Relaxed structures: TiWS2Se2

Biaxial strain was applied to TiWS2Se2 in the (0001) plane. Positive strain is tensile. Indices refer to the conventional cell of the ordered crystal (P-3m1). The atoms and the rest of the lattice relaxed, so that the only stress is the imposed one.

TiWS2Se2 (P-3m1), -0.5% biaxial strain in the (0001) plane, relaxed in r2SCAN+D3(BJ):
{"group": "P-3m1", "cell": {"a": 3.291, "c": 25.149}, "sites": [["S", "2d", "1/3", "2/3", 0.1898], ["S", "2d", "1/3", "2/3", 0.5601], ["Se", "2d", "1/3", "2/3", 0.0647], ["Se", "2d", "1/3", "2/3", 0.6865], ["Ti", "2d", "1/3", "2/3", 0.8681], ["W", "2d", "1/3", "2/3", 0.3803]]}

TiWS2Se2 (P-3m1), -0.5% biaxial strain in the (0001) plane, relaxed in rVV10:
{"group": "P-3m1", "cell": {"a": 3.339, "c": 25.341}, "sites": [["S", "2d", "1/3", "2/3", 0.1904], ["S", "2d", "1/3", "2/3", 0.5594], ["Se", "2d", "1/3", "2/3", 0.0645], ["Se", "2d", "1/3", "2/3", 0.6871], ["Ti", "2d", "1/3", "2/3", 0.8674], ["W", "2d", "1/3", "2/3", 0.3806]]}

TiWS2Se2 (P-3m1), -0.5% biaxial strain in the (0001) plane, relaxed in HSE06+D3(BJ):
{"group": "P-3m1", "cell": {"a": 3.238, "c": 24.227}, "sites": [["S", "2d", "1/3", "2/3", 0.1915], ["S", "2d", "1/3", "2/3", 0.5579], ["Se", "2d", "1/3", "2/3", 0.0623], ["Se", "2d", "1/3", "2/3", 0.6893], ["Ti", "2d", "1/3", "2/3", 0.8686], ["W", "2d", "1/3", "2/3", 0.3801]]}

TiWS2Se2 (P-3m1), +0.5% biaxial strain in the (0001) plane, relaxed in r2SCAN+D3(BJ):
{"group": "P-3m1", "cell": {"a": 3.324, "c": 25.066}, "sites": [["S", "2d", "1/3", "2/3", 0.1896], ["S", "2d", "1/3", "2/3", 0.5604], ["Se", "2d", "1/3", "2/3", 0.0648], ["Se", "2d", "1/3", "2/3", 0.6864], ["Ti", "2d", "1/3", "2/3", 0.8682], ["W", "2d", "1/3", "2/3", 0.3802]]}

TiWS2Se2 (P-3m1), +0.5% biaxial strain in the (0001) plane, relaxed in rVV10:
{"group": "P-3m1", "cell": {"a": 3.373, "c": 25.233}, "sites": [["S", "2d", "1/3", "2/3", 0.1902], ["S", "2d", "1/3", "2/3", 0.5597], ["Se", "2d", "1/3", "2/3", 0.0645], ["Se", "2d", "1/3", "2/3", 0.6871], ["Ti", "2d", "1/3", "2/3", 0.8674], ["W", "2d", "1/3", "2/3", 0.3805]]}

TiWS2Se2 (P-3m1), +0.5% biaxial strain in the (0001) plane, relaxed in HSE06+D3(BJ):
{"group": "P-3m1", "cell": {"a": 3.271, "c": 24.159}, "sites": [["S", "2d", "1/3", "2/3", 0.1912], ["S", "2d", "1/3", "2/3", 0.5582], ["Se", "2d", "1/3", "2/3", 0.0624], ["Se", "2d", "1/3", "2/3", 0.6891], ["Ti", "2d", "1/3", "2/3", 0.8686], ["W", "2d", "1/3", "2/3", 0.38]]}

TiWS2Se2 (P-3m1), +1% biaxial strain in the (0001) plane, relaxed in r2SCAN+D3(BJ):
{"group": "P-3m1", "cell": {"a": 3.341, "c": 25.024}, "sites": [["S", "2d", "1/3", "2/3", 0.1895], ["S", "2d", "1/3", "2/3", 0.5605], ["Se", "2d", "1/3", "2/3", 0.0648], ["Se", "2d", "1/3", "2/3", 0.6863], ["Ti", "2d", "1/3", "2/3", 0.8682], ["W", "2d", "1/3", "2/3", 0.3802]]}

TiWS2Se2 (P-3m1), +1% biaxial strain in the (0001) plane, relaxed in rVV10:
{"group": "P-3m1", "cell": {"a": 3.39, "c": 25.179}, "sites": [["S", "2d", "1/3", "2/3", 0.1901], ["S", "2d", "1/3", "2/3", 0.5598], ["Se", "2d", "1/3", "2/3", 0.0644], ["Se", "2d", "1/3", "2/3", 0.687], ["Ti", "2d", "1/3", "2/3", 0.8675], ["W", "2d", "1/3", "2/3", 0.3805]]}

TiWS2Se2 (P-3m1), +1% biaxial strain in the (0001) plane, relaxed in HSE06+D3(BJ):
{"group": "P-3m1", "cell": {"a": 3.287, "c": 24.125}, "sites": [["S", "2d", "1/3", "2/3", 0.1911], ["S", "2d", "1/3", "2/3", 0.5584], ["Se", "2d", "1/3", "2/3", 0.0624], ["Se", "2d", "1/3", "2/3", 0.689], ["Ti", "2d", "1/3", "2/3", 0.8686], ["W", "2d", "1/3", "2/3", 0.38]]}

TiWS2Se2 (P-3m1), +1% biaxial strain in the (0001) plane, other dimensions held, relaxed in r2SCAN+D3(BJ):
{"group": "P-3m1", "cell": {"a": 3.341, "c": 25.108}, "sites": [["S", "2d", "1/3", "2/3", 0.1893], ["S", "2d", "1/3", "2/3", 0.5607], ["Se", "2d", "1/3", "2/3", 0.065], ["Se", "2d", "1/3", "2/3", 0.6861], ["Ti", "2d", "1/3", "2/3", 0.8681], ["W", "2d", "1/3", "2/3", 0.3802]]}

TiWS2Se2 (P-3m1), +1% biaxial strain in the (0001) plane, other dimensions held, relaxed in rVV10:
{"group": "P-3m1", "cell": {"a": 3.39, "c": 25.286}, "sites": [["S", "2d", "1/3", "2/3", 0.19], ["S", "2d", "1/3", "2/3", 0.56], ["Se", "2d", "1/3", "2/3", 0.0648], ["Se", "2d", "1/3", "2/3", 0.6867], ["Ti", "2d", "1/3", "2/3", 0.8674], ["W", "2d", "1/3", "2/3", 0.3805]]}

TiWS2Se2 (P-3m1), +1% biaxial strain in the (0001) plane, other dimensions held, relaxed in HSE06+D3(BJ):
{"group": "P-3m1", "cell": {"a": 3.287, "c": 24.194}, "sites": [["S", "2d", "1/3", "2/3", 0.191], ["S", "2d", "1/3", "2/3", 0.5586], ["Se", "2d", "1/3", "2/3", 0.0626], ["Se", "2d", "1/3", "2/3", 0.6888], ["Ti", "2d", "1/3", "2/3", 0.8686], ["W", "2d", "1/3", "2/3", 0.38]]}
